Relaxed structures: Bi4Sb2Se3Te6

One point defect at a time was put into Bi4Sb2Se3Te6: Bi-on-Sb antisite (next to 3 Se and 3 Te); Se-on-Te antisite (site 3 of 6). The perfect cell has 60 atoms. Its lattice was held, and the atoms relaxed.

A neutral Bi-on-Sb antisite (next to 3 Se and 3 Te) in Bi4Sb2Se3Te6 (P3m1), 60-atom cell, relaxed in r2SCAN+D3(BJ):
{"group": "P3m1", "cell": {"a": 8.535, "c": 30.585}, "sites": [["Bi", "1a", 0, 0, 0.6055], ["Bi", "1b", "1/3", "2/3", 0.0653], ["Bi", "1b", "1/3", "2/3", 0.2641], ["Bi", "1c", "2/3", "1/3", 0.7271], ["Bi", "1c", "2/3", "1/3", 0.9435], ["Bi", "3d", 0.0003, 0.5001, 0.6055], ["Bi", "3d", 0.1666, 0.3333, 0.7271], ["Bi", "3d", 0.1667, 0.3333, 0.9434], ["Bi", "3d", 0.3332, 0.1666, 0.065], ["Sb", "1a", 0, 0, 0.3967], ["Sb", "3d", 0.002, 0.501, 0.392], ["Sb", "3d", 0.3372, 0.1686, 0.2619], ["Se", "1a", 0, 0, 0.0037], ["Se", "1a", 0, 0, 0.2163], ["Se", "1b", "1/3", "2/3", 0.6659], ["Se", "3d", 0.0001, 0.5001, 0.0039], ["Se", "3d", 0.3334, 0.1667, 0.6659], ["Se", "3d", 0.5064, 0.0129, 0.2156], ["Te", "1a", 0, 0, 0.7849], ["Te", "1b", "1/3", "2/3", 0.4484], ["Te", "1b", "1/3", "2/3", 0.8855], ["Te", "1c", "2/3", "1/3", 0.1221], ["Te", "1c", "2/3", "1/3", 0.3275], ["Te", "1c", "2/3", "1/3", 0.5476], ["Te", "3d", 0.1658, 0.3316, 0.3282], ["Te", "3d", 0.1666, 0.3333, 0.1229], ["Te", "3d", 0.1667, 0.3334, 0.5475], ["Te", "3d", 0.3334, 0.1667, 0.8855], ["Te", "3d", 0.335, 0.1675, 0.4492], ["Te", "3d", 0.5, 0, 0.7848]]}

A neutral Bi-on-Sb antisite (next to 3 Se and 3 Te) in Bi4Sb2Se3Te6 (P3m1), 60-atom cell, relaxed in rVV10:
{"group": "P3m1", "cell": {"a": 8.734, "c": 30.269}, "sites": [["Bi", "1a", 0, 0, 0.0667], ["Bi", "1a", 0, 0, 0.2616], ["Bi", "1b", "1/3", "2/3", 0.7289], ["Bi", "1b", "1/3", "2/3", 0.9419], ["Bi", "1c", "2/3", "1/3", 0.6045], ["Bi", "3d", 0.1665, 0.3331, 0.6046], ["Bi", "3d", 0.3333, 0.1667, 0.9418], ["Bi", "3d", 0.3334, 0.1667, 0.729], ["Bi", "3d", 0.5001, 0.0002, 0.0663], ["Sb", "1c", "2/3", "1/3", 0.3978], ["Sb", "3d", 0.0027, 0.5014, 0.2597], ["Sb", "3d", 0.166, 0.332, 0.3942], ["Se", "1a", 0, 0, 0.6663], ["Se", "1c", "2/3", "1/3", 0.0034], ["Se", "1c", "2/3", "1/3", 0.2123], ["Se", "3d", 0.0001, 0.5, 0.6663], ["Se", "3d", 0.1665, 0.3331, 0.0037], ["Se", "3d", 0.1716, 0.3431, 0.2118], ["Te", "1a", 0, 0, 0.4518], ["Te", "1a", 0, 0, 0.8824], ["Te", "1b", "1/3", "2/3", 0.1249], ["Te", "1b", "1/3", "2/3", 0.3272], ["Te", "1b", "1/3", "2/3", 0.5451], ["Te", "1c", "2/3", "1/3", 0.7882], ["Te", "3d", 0.0001, 0.5001, 0.8824], ["Te", "3d", 0.0015, 0.5007, 0.4525], ["Te", "3d", 0.1667, 0.3333, 0.7882], ["Te", "3d", 0.3332, 0.1666, 0.545], ["Te", "3d", 0.3335, 0.1667, 0.1258], ["Te", "3d", 0.3352, 0.1676, 0.3279]]}

A neutral Se-on-Te antisite (site 3 of 6) in Bi4Sb2Se3Te6 (P3m1), 60-atom cell, relaxed in r2SCAN+D3(BJ):
{"group": "P3m1", "cell": {"a": 8.535, "c": 30.585}, "sites": [["Bi", "1a", 0, 0, 0.6032], ["Bi", "1b", "1/3", "2/3", 0.0659], ["Bi", "1c", "2/3", "1/3", 0.7259], ["Bi", "1c", "2/3", "1/3", 0.9439], ["Bi", "3d", 0.0007, 0.5003, 0.6047], ["Bi", "3d", 0.1665, 0.3329, 0.7263], ["Bi", "3d", 0.1667, 0.3333, 0.9439], ["Bi", "3d", 0.3334, 0.1667, 0.0658], ["Sb", "1a", 0, 0, 0.3978], ["Sb", "1b", "1/3", "2/3", 0.2669], ["Sb", "3d", 0.0084, 0.5042, 0.3925], ["Sb", "3d", 0.3378, 0.1689, 0.2624], ["Se", "1a", 0, 0, 0.0044], ["Se", "1a", 0, 0, 0.2169], ["Se", "1b", "1/3", "2/3", 0.4411], ["Se", "1b", "1/3", "2/3", 0.6652], ["Se", "3d", 0, 0.5, 0.0045], ["Se", "3d", 0.3323, 0.1661, 0.6649], ["Se", "3d", 0.5029, 0.0057, 0.2173], ["Te", "1a", 0, 0, 0.7842], ["Te", "1b", "1/3", "2/3", 0.8859], ["Te", "1c", "2/3", "1/3", 0.1233], ["Te", "1c", "2/3", "1/3", 0.3295], ["Te", "1c", "2/3", "1/3", 0.5468], ["Te", "3d", 0.1667, 0.3335, 0.1236], ["Te", "3d", 0.1673, 0.3346, 0.3281], ["Te", "3d", 0.1682, 0.3364, 0.5461], ["Te", "3d", 0.3334, 0.1667, 0.8859], ["Te", "3d", 0.3335, 0.1667, 0.4497], ["Te", "3d", 0.5003, 0.0005, 0.7839]]}

A neutral Se-on-Te antisite (site 3 of 6) in Bi4Sb2Se3Te6 (P3m1), 60-atom cell, relaxed in rVV10:
{"group": "P3m1", "cell": {"a": 8.734, "c": 30.269}, "sites": [["Bi", "1a", 0, 0, 0.0672], ["Bi", "1b", "1/3", "2/3", 0.7277], ["Bi", "1b", "1/3", "2/3", 0.9423], ["Bi", "1c", "2/3", "1/3", 0.6018], ["Bi", "3d", 0.0001, 0.5001, 0.0671], ["Bi", "3d", 0.1663, 0.3325, 0.6037], ["Bi", "3d", 0.3333, 0.1667, 0.9422], ["Bi", "3d", 0.3338, 0.1669, 0.7282], ["Sb", "1a", 0, 0, 0.2636], ["Sb", "1c", "2/3", "1/3", 0.3986], ["Sb", "3d", 0.003, 0.5015, 0.2605], ["Sb", "3d", 0.1626, 0.3252, 0.3949], ["Se", "1a", 0, 0, 0.4451], ["Se", "1a", 0, 0, 0.6657], ["Se", "1c", "2/3", "1/3", 0.0042], ["Se", "1c", "2/3", "1/3", 0.2132], ["Se", "3d", 0.1666, 0.3332, 0.0043], ["Se", "3d", 0.1684, 0.3367, 0.2134], ["Se", "3d", 0.5006, 0.0013, 0.6652], ["Te", "1a", 0, 0, 0.8827], ["Te", "1b", "1/3", "2/3", 0.1262], ["Te", "1b", "1/3", "2/3", 0.3296], ["Te", "1b", "1/3", "2/3", 0.5444], ["Te", "1c", "2/3", "1/3", 0.7876], ["Te", "3d", 0.0001, 0.5001, 0.8828], ["Te", "3d", 0.0002, 0.5001, 0.453], ["Te", "3d", 0.167, 0.334, 0.7873], ["Te", "3d", 0.3293, 0.1646, 0.5434], ["Te", "3d", 0.3324, 0.1662, 0.3278], ["Te", "3d", 0.3333, 0.1666, 0.1264]]}
